Relaxed structures: TiNbGaAl

In TiNbGaAl, one Ga atom in 8 was replaced by Ge or Pb. All runs used one cell of 32 atoms, in which the atoms and the lattice relaxed.

TiNbGaAl (Pmmm), relaxed in HISS:
{"group": "Pmmm", "cell": {"a": 3.893, "b": 4.001, "c": 4.076}, "sites": [["Al", "1g", 0, 0.5, 0.5], ["Ga", "1d", 0.5, 0, 0.5], ["Nb", "1f", 0.5, 0.5, 0], ["Ti", "1a", 0, 0, 0]]}

Ge substituting for Ga in TiNbGaAl (Pmmm), 1 in 8, relaxed in r2SCAN:
{"group": "Fmmm", "cell": {"a": 8.168, "b": 15.616, "c": 16.044}, "sites": [["Al", "16m", 0, 0.1246, 0.3753], ["Al", "16m", 0, 0.1263, 0.1264], ["Ga", "4b", 0, 0, 0.5], ["Ga", "8c", 0, 0.25, 0.25], ["Ga", "8h", 0, 0.2494, 0.5], ["Ga", "8i", 0, 0, 0.2508], ["Ge", "4a", 0, 0, 0], ["Nb", "16j", 0.25, 0.25, 0.1246], ["Nb", "16n", 0.2481, 0, 0.125], ["Ti", "16k", 0.25, 0.1248, 0.25], ["Ti", "16o", 0.2481, 0.1243, 0]]}

Ge substituting for Ga in TiNbGaAl (Pmmm), 1 in 8, relaxed in PBEsol:
{"group": "Fmmm", "cell": {"a": 8.175, "b": 15.412, "c": 15.929}, "sites": [["Al", "16m", 0, 0.1246, 0.3753], ["Al", "16m", 0, 0.1262, 0.1263], ["Ga", "4b", 0, 0, 0.5], ["Ga", "8c", 0, 0.25, 0.25], ["Ga", "8h", 0, 0.2494, 0.5], ["Ga", "8i", 0, 0, 0.2507], ["Ge", "4a", 0, 0, 0], ["Nb", "16j", 0.25, 0.25, 0.1246], ["Nb", "16n", 0.2483, 0, 0.125], ["Ti", "16k", 0.25, 0.1248, 0.25], ["Ti", "16o", 0.248, 0.1242, 0]]}

Ge substituting for Ga in TiNbGaAl (Pmmm), 1 in 8, relaxed in HSE06:
{"group": "Fmmm", "cell": {"a": 8.137, "b": 15.607, "c": 16.074}, "sites": [["Al", "16m", 0, 0.1243, 0.3753], ["Al", "16m", 0, 0.1266, 0.1263], ["Ga", "4b", 0, 0, 0.5], ["Ga", "8c", 0, 0.25, 0.25], ["Ga", "8h", 0, 0.2494, 0.5], ["Ga", "8i", 0, 0, 0.2514], ["Ge", "4a", 0, 0, 0], ["Nb", "16j", 0.25, 0.25, 0.1244], ["Nb", "16n", 0.2467, 0, 0.1251], ["Ti", "16k", 0.25, 0.125, 0.25], ["Ti", "16o", 0.248, 0.1241, 0]]}

Ge substituting for Ga in TiNbGaAl (Pmmm), 1 in 8, relaxed in HISS:
{"group": "Fmmm", "cell": {"a": 8.128, "b": 15.575, "c": 16.02}, "sites": [["Al", "16m", 0, 0.1242, 0.3753], ["Al", "16m", 0, 0.1267, 0.1264], ["Ga", "4b", 0, 0, 0.5], ["Ga", "8c", 0, 0.25, 0.25], ["Ga", "8h", 0, 0.2494, 0.5], ["Ga", "8i", 0, 0, 0.2516], ["Ge", "4a", 0, 0, 0], ["Nb", "16j", 0.25, 0.25, 0.1245], ["Nb", "16n", 0.2463, 0, 0.1251], ["Ti", "16k", 0.25, 0.125, 0.25], ["Ti", "16o", 0.2482, 0.1242, 0]]}

Pb substituting for Ga in TiNbGaAl (Pmmm), 1 in 8, relaxed in r2SCAN:
{"group": "Fmmm", "cell": {"a": 8.209, "b": 15.696, "c": 16.193}, "sites": [["Al", "16m", 0, 0.1271, 0.1291], ["Al", "16m", 0, 0.1273, 0.3741], ["Ga", "4b", 0, 0, 0.5], ["Ga", "8c", 0, 0.25, 0.25], ["Ga", "8h", 0, 0.2481, 0], ["Ga", "8i", 0, 0, 0.2456], ["Nb", "16j", 0.25, 0.25, 0.1253], ["Nb", "16n", 0.2381, 0, 0.3726], ["Pb", "4a", 0, 0, 0], ["Ti", "16k", 0.25, 0.1257, 0.25], ["Ti", "16o", 0.2432, 0.1275, 0.5]]}

Pb substituting for Ga in TiNbGaAl (Pmmm), 1 in 8, relaxed in PBEsol:
{"group": "Fmmm", "cell": {"a": 8.225, "b": 15.479, "c": 16.065}, "sites": [["Al", "16m", 0, 0.1269, 0.3743], ["Al", "16m", 0, 0.1275, 0.1294], ["Ga", "4b", 0, 0, 0.5], ["Ga", "8c", 0, 0.25, 0.25], ["Ga", "8h", 0, 0.2482, 0], ["Ga", "8i", 0, 0, 0.2468], ["Nb", "16j", 0.25, 0.25, 0.1253], ["Nb", "16n", 0.2407, 0, 0.3726], ["Pb", "4a", 0, 0, 0], ["Ti", "16k", 0.25, 0.1258, 0.25], ["Ti", "16o", 0.244, 0.1277, 0.5]]}

Pb substituting for Ga in TiNbGaAl (Pmmm), 1 in 8, relaxed in HSE06:
{"group": "Fmmm", "cell": {"a": 8.174, "b": 15.701, "c": 16.201}, "sites": [["Al", "16m", 0, 0.1267, 0.1289], ["Al", "16m", 0, 0.1278, 0.3743], ["Ga", "4b", 0, 0, 0.5], ["Ga", "8c", 0, 0.25, 0.25], ["Ga", "8h", 0, 0.2483, 0], ["Ga", "8i", 0, 0, 0.2448], ["Nb", "16j", 0.25, 0.25, 0.1255], ["Nb", "16n", 0.2358, 0, 0.373], ["Pb", "4a", 0, 0, 0], ["Ti", "16k", 0.25, 0.1252, 0.25], ["Ti", "16o", 0.2434, 0.1274, 0.5]]}

Pb substituting for Ga in TiNbGaAl (Pmmm), 1 in 8, relaxed in HISS:
{"group": "Fmmm", "cell": {"a": 8.168, "b": 15.673, "c": 16.131}, "sites": [["Al", "16m", 0, 0.1267, 0.1289], ["Al", "16m", 0, 0.1278, 0.3743], ["Ga", "4b", 0, 0, 0.5], ["Ga", "8c", 0, 0.25, 0.25], ["Ga", "8h", 0, 0.2484, 0], ["Ga", "8i", 0, 0, 0.2449], ["Nb", "16j", 0.25, 0.25, 0.1254], ["Nb", "16n", 0.2365, 0, 0.373], ["Pb", "4a", 0, 0, 0], ["Ti", "16k", 0.25, 0.1252, 0.25], ["Ti", "16o", 0.2433, 0.1272, 0.5]]}
